Orthorhombic Sr2CuPAs from first principles

This crystal was derived from Sr2ZnPAs (Cmc21) by replacing Zn by Cu.

PBEsol: plane-wave DFT (VASP), gave the structure
SevenNet-0: machine-learned potential, relaxed for itself
r2SCAN: meta-GGA DFT (VASP), relaxed for itself

Computing times, on virtual CPUs of a shared AMD EPYC server
Method | k-points | One run
PBEsol (VASP) | 7×4×7 | 4.7 min on 2 CPUs
r2SCAN (VASP) | 7×4×7 | 3.3 min on 12 CPUs
HSE06 (VASP) | 4×2×4 | 8.2 min on 16 CPUs
SevenNet-0 | n/a | under 1 s on 1 CPU
One run is the wall time to compute the 10-atom cell from scratch, at fixed geometry with those k-points, plus any analysis of its bands, orbitals and charges, which differs between methods.

The formation energy's elemental references include orthorhombic P. The density of states is a broadened average over interpolated bands, and can be 20% or more from the value at the Fermi level itself.

Property | Method and value
Formation energy (eV/atom) | PBEsol gives −0.817, SevenNet-0 gives −0.844
Volume per atom (Å³) | PBEsol gives 25.53, SevenNet-0 gives 26.52, r2SCAN gives 26.47
Bulk modulus (GPa) | PBEsol gives 45, SevenNet-0 gives 41, r2SCAN gives 47
Density of states at E_F (states/eV per atom) | PBEsol gives 0.58, r2SCAN gives 0.53
Shear modulus (GPa) | PBEsol gives 21, SevenNet-0 gives 20, r2SCAN gives 24
Debye temperature from elasticity (K) | PBEsol gives 247, SevenNet-0 gives 238, r2SCAN gives 261
Highest phonon at Γ (cm⁻¹) | PBEsol gives 341, SevenNet-0 gives 262, r2SCAN gives 330

It has no band gap in PBEsol, and the states at the Fermi level are mainly As p, Cu d and P p.

At 0 K, PBEsol finds no imaginary vibration at the zone centre.

data_Sr2CuPAs
_symmetry_space_group_name_H-M 'Cmc21'
_symmetry_Int_Tables_number 36
_cell_length_a 4.078
_cell_length_b 16.577
_cell_length_c 7.552
_cell_angle_alpha 90
_cell_angle_beta 90
_cell_angle_gamma 90
loop_
_atom_site_label
_atom_site_fract_x
_atom_site_fract_y
_atom_site_fract_z
P1 0 0.1508 0.2749
Cu1 0 0.6193 0.3864
As1 0 0.4157 0.1942
Sr1 0 0.0254 0.9877
Sr2 0 0.2262 0.6377